Relaxed structures: Sn2CSi5

A uniaxial stress strained Sn2CSi5 along [100]. Positive strain is tensile. Indices refer to the conventional cell of the ordered crystal (Cmm2). The atoms and the rest of the lattice relaxed, so that the only stress is the imposed one.

Sn2CSi5 (Cmm2), -1% uniaxial strain along [100], relaxed in PBEsol (ABINIT):
{"group": "Cmm2", "cell": {"a": 7.468, "b": 7.761, "c": 5.557}, "sites": [["C", "2a", 0, 0, 0.973], ["Si", "2b", 0, 0.5, 0.9642], ["Si", "4c", 0.25, 0.25, 0.536], ["Si", "4d", 0.218, 0, 0.7727], ["Sn", "4e", 0, 0.2331, 0.2227]]}

Sn2CSi5 (Cmm2), -2% uniaxial strain along [100], relaxed in PBEsol (ABINIT):
{"group": "Cmm2", "cell": {"a": 7.393, "b": 7.763, "c": 5.595}, "sites": [["C", "2a", 0, 0, 0.9718], ["Si", "2b", 0, 0.5, 0.9669], ["Si", "4c", 0.25, 0.25, 0.5369], ["Si", "4d", 0.2185, 0, 0.7721], ["Sn", "4e", 0, 0.2322, 0.2216]]}

Sn2CSi5 (Cmm2), -3% uniaxial strain along [100], relaxed in PBEsol (ABINIT):
{"group": "Cmm2", "cell": {"a": 7.317, "b": 7.771, "c": 5.632}, "sites": [["C", "2a", 0, 0, 0.9705], ["Si", "2b", 0, 0.5, 0.9694], ["Si", "4c", 0.25, 0.25, 0.5382], ["Si", "4d", 0.2188, 0, 0.7715], ["Sn", "4e", 0, 0.2311, 0.2204]]}

Sn2CSi5 (Cmm2), -3% uniaxial strain along [100], other dimensions held, relaxed in PBEsol (ABINIT):
{"group": "Cmm2", "cell": {"a": 7.317, "b": 7.756, "c": 5.526}, "sites": [["C", "2a", 0, 0, 0.9729], ["Si", "2b", 0, 0.5, 0.9667], ["Si", "4c", 0.25, 0.25, 0.5384], ["Si", "4d", 0.2182, 0, 0.7716], ["Sn", "4e", 0, 0.2321, 0.2202]]}
